Hexagonal HfTaAsP from first principles

HfTaAsP was derived from HfZrAsP (P63mc) by replacing Zr by Ta.

We optimised the atoms and lattice with plane-wave r2SCAN in our DFT code, keeping the symmetry. For comparison we relaxed it with PBEsol (our DFT code) and the machine-learned potential PET-OMat-S.

Computing times, on virtual CPUs of a shared AMD EPYC server
Method | k-points | One run
r2SCAN (our DFT code) | 11×11×3 | 63 s on 1 CPU
PBEsol (our DFT code) | 11×11×3 | 47 s on 1 CPU
MS2 (VASP) | 11×11×3 | not given
HSE06 (our DFT code) | 9×9×3 | 49 s on 6 CPUs
PET-OMat-S | n/a | under 1 s on 1 CPU
One run is the wall time to compute the 8-atom cell from scratch, at fixed geometry with those k-points, plus any analysis of its bands, orbitals and charges, which differs between methods.

A machine-learned potential finds that this structure, once disturbed, distorts and gains at least 18 meV per atom. The formation energy's elemental references include orthorhombic P. The density of states is a broadened average over interpolated bands, and can be 20% or more from the value at the Fermi level itself.

data_HfTaAsP
_symmetry_space_group_name_H-M 'P63mc'
_symmetry_Int_Tables_number 186
_cell_length_a 3.687
_cell_length_b 3.687
_cell_length_c 12.068
_cell_angle_alpha 90
_cell_angle_beta 90
_cell_angle_gamma 120
loop_
_atom_site_label
_atom_site_fract_x
_atom_site_fract_y
_atom_site_fract_z
P1 0 0 0.3836
As1 0.6667 0.3333 0.1418
Ta1 0.3333 0.6667 0.2814
Hf1 0.6667 0.3333 0.4975

Property | Method and value
Formation energy (eV/atom) | r2SCAN gives −0.971, PBEsol gives −0.923, PET-OMat-S gives −0.843
Volume per atom (Å³) | r2SCAN gives 17.76, PBEsol gives 17.39, PET-OMat-S gives 17.99
Bulk modulus (GPa) | PBEsol gives 165, PET-OMat-S gives 152
Density of states at E_F (states/eV per atom) | r2SCAN gives 0.38, PBEsol gives 0.39
Shear modulus (GPa) | PBEsol gives 88, PET-OMat-S gives 75
Debye temperature from elasticity (K) | PBEsol gives 361, PET-OMat-S gives 336

It has no band gap in r2SCAN, and the states at the Fermi level are mainly Ta d and Hf d. It has none in HSE06 either.

At 0 K, PBEsol finds no imaginary vibration at the zone centre, though PET-OMat-S finds it unstable, with imaginary vibration in a supercell of 32 atoms (down to 74i cm⁻¹).